Relaxed structures: Nb6Ru7

Films of Nb6Ru7 with (10-11) faces were cut to different thicknesses. Each has the bulk's composition, and bare surfaces. The in-plane lattice was held at the bulk's, and all atoms relaxed.

Nb6Ru7 (R-3m), relaxed in PBEsol:
{"group": "R-3m", "cell": {"a": 5.114, "c": 26.797}, "sites": [["Nb", "6c", 0, 0, 0.166], ["Nb", "6c", 0, 0, 0.3488], ["Nb", "6c", 0, 0, 0.4517], ["Ru", "3a", 0, 0, 0], ["Ru", "18h", 0.004, 0.502, 0.41]]}

The (10-11) surface of Nb6Ru7 (R-3m), 4.4 Å film, relaxed in r2SCAN:
13
Lattice="9.4628 -0.0006 0 -1.3983 4.9513 0 0 0 16.9472" pbc="T T F"
Ru 6.092 1.72 6.744
Nb 4.583 3.967 6.886
Nb 7.309 4.737 7.237
Nb 3.869 1.093 7.892
Ru 1.081 1.641 8.025
Ru 0.382 4.118 8.025
Ru 8.065 2.278 8.474
Ru 6.285 0.437 8.922
Ru 5.585 2.915 8.922
Nb 2.798 3.463 9.055
Nb 7.422 4.769 9.71
Nb 2.084 0.589 10.062
Ru 0.575 2.835 10.203

The (10-11) surface of Nb6Ru7 (R-3m), 4.4 Å film, relaxed in PBEsol:
13
Lattice="9.4075 -0.0001 0 -1.3899 4.9213 0 0 0 16.9472" pbc="T T F"
Ru 6.056 1.71 6.775
Nb 4.545 3.941 6.902
Nb 7.243 4.703 7.238
Nb 3.846 1.086 7.911
Ru 1.063 1.623 8.007
Ru 0.365 4.095 8.007
Ru 8.018 2.264 8.474
Ru 6.263 0.434 8.94
Ru 5.564 2.906 8.94
Nb 2.782 3.443 9.036
Nb 7.402 4.747 9.709
Nb 2.083 0.588 10.046
Ru 0.572 2.819 10.172

The (10-11) surface of Nb6Ru7 (R-3m), 8.7 Å film, relaxed in r2SCAN:
26
Lattice="9.4628 -0.0006 0 -1.3983 4.9513 0 0 0 21.3164" pbc="T T F"
Ru 5.708 1.612 6.575
Nb 4.328 3.895 6.925
Nb 7.287 4.731 7.37
Nb 3.721 1.051 7.85
Ru 1.127 1.678 8.068
Ru 0.44 4.11 8.068
Ru 8.079 2.282 8.376
Ru 6.382 0.459 8.819
Ru 5.68 2.947 8.819
Nb 2.818 3.469 9.252
Nb 7.55 4.805 10.036
Ru 0.236 2.74 10.242
Nb 2.104 0.594 10.448
Nb 4.563 1.289 10.868
Ru 5.033 4.094 11.074
Nb 7.182 2.028 11.28
Nb 2.451 3.365 12.064
Ru 0.284 1.423 12.498
Ru -0.411 3.887 12.498
Ru 6.652 4.552 12.941
Ru 5.54 0.204 13.248
Ru 4.828 2.724 13.248
Nb 2.945 0.832 13.467
Nb 7.444 2.102 13.946
Nb 0.94 2.939 14.391
Ru 0.959 0.271 14.742

The (10-11) surface of Nb6Ru7 (R-3m), 8.7 Å film, relaxed in PBEsol:
26
Lattice="9.4075 -0.0001 0 -1.3899 4.9213 0 0 0 21.3164" pbc="T T F"
Ru 5.761 1.627 6.636
Nb 4.348 3.885 6.943
Nb 7.24 4.702 7.361
Nb 3.729 1.053 7.882
Ru 1.134 1.661 8.065
Ru 0.446 4.099 8.065
Ru 8.041 2.271 8.353
Ru 6.354 0.464 8.865
Ru 5.658 2.928 8.865
Nb 2.816 3.452 9.258
Nb 7.502 4.775 10.036
Ru 0.26 2.73 10.224
Nb 2.085 0.589 10.437
Nb 4.542 1.283 10.879
Ru 4.978 4.063 11.093
Nb 7.144 2.018 11.281
Nb 2.422 3.341 12.058
Ru 0.274 1.408 12.451
Ru -0.42 3.865 12.451
Ru 6.605 4.522 12.963
Ru 5.494 0.21 13.252
Ru 4.792 2.694 13.252
Nb 2.899 0.819 13.435
Nb 7.406 2.092 13.955
Nb 0.89 2.908 14.374
Ru 0.866 0.245 14.681

The (10-11) surface of Nb6Ru7 (R-3m), 13.1 Å film, relaxed in r2SCAN:
39
Lattice="9.4628 -0.0006 0 -1.3983 4.9513 0 0 0 25.6857" pbc="T T F"
Ru 5.668 1.601 6.564
Nb 4.238 3.87 6.945
Nb 7.314 4.739 7.35
Nb 3.704 1.046 7.881
Ru 1.152 1.692 8.032
Ru 0.468 4.112 8.032
Ru 8.083 2.283 8.356
Ru 6.395 0.469 8.788
Ru 5.696 2.946 8.788
Nb 2.815 3.468 9.32
Nb 7.551 4.806 9.981
Ru 0.239 2.74 10.203
Nb 2.114 0.597 10.449
Nb 4.605 1.301 10.891
Ru 4.959 4.074 10.994
Nb 7.243 2.046 11.289
Nb 2.414 3.355 12.144
Ru 0.353 1.446 12.447
Ru -0.341 3.904 12.447
Ru 6.667 4.556 12.843
Ru 5.61 0.257 13.239
Ru 4.915 2.716 13.239
Nb 2.855 0.806 13.542
Nb 7.489 2.115 14.397
Ru 0.31 0.087 14.692
Nb 0.663 2.86 14.795
Nb 3.154 3.564 15.236
Ru 5.03 1.421 15.483
Nb 5.782 4.306 15.705
Nb 2.454 0.693 16.366
Ru 9.036 1.214 16.898
Ru 8.336 3.692 16.898
Ru 6.648 1.877 17.33
Ru 4.8 0.049 17.654
Ru 4.117 2.469 17.654
Nb 1.565 3.115 17.805
Nb 6.019 4.373 18.335
Nb 1.031 0.291 18.741
Ru -0.399 2.56 19.122

The (10-11) surface of Nb6Ru7 (R-3m), 13.1 Å film, relaxed in PBEsol:
39
Lattice="9.4075 -0.0001 0 -1.3899 4.9213 0 0 0 25.6857" pbc="T T F"
Ru 5.717 1.614 6.629
Nb 4.271 3.863 6.965
Nb 7.266 4.709 7.362
Nb 3.71 1.048 7.913
Ru 1.15 1.673 8.052
Ru 0.465 4.097 8.052
Ru 8.041 2.271 8.361
Ru 6.365 0.471 8.845
Ru 5.671 2.928 8.845
Nb 2.805 3.449 9.323
Nb 7.512 4.778 10.011
Ru 0.253 2.728 10.209
Nb 2.104 0.594 10.459
Nb 4.575 1.292 10.903
Ru 4.915 4.045 11.024
Nb 7.189 2.03 11.299
Nb 2.398 3.334 12.142
Ru 0.349 1.441 12.435
Ru -0.338 3.876 12.435
Ru 6.628 4.529 12.843
Ru 5.576 0.26 13.251
Ru 4.889 2.695 13.251
Nb 2.84 0.802 13.544
Nb 7.457 2.106 14.387
Ru 0.323 0.091 14.662
Nb 0.663 2.844 14.783
Nb 3.134 3.542 15.226
Ru 4.985 1.408 15.476
Nb 5.744 4.279 15.674
Nb 2.433 0.687 16.363
Ru 8.975 1.208 16.841
Ru 8.281 3.666 16.841
Ru 6.605 1.865 17.325
Ru 4.773 0.039 17.633
Ru 4.088 2.464 17.633
Nb 1.528 3.088 17.773
Nb 5.99 4.349 18.323
Nb 0.967 0.273 18.721
Ru -0.479 2.522 19.057
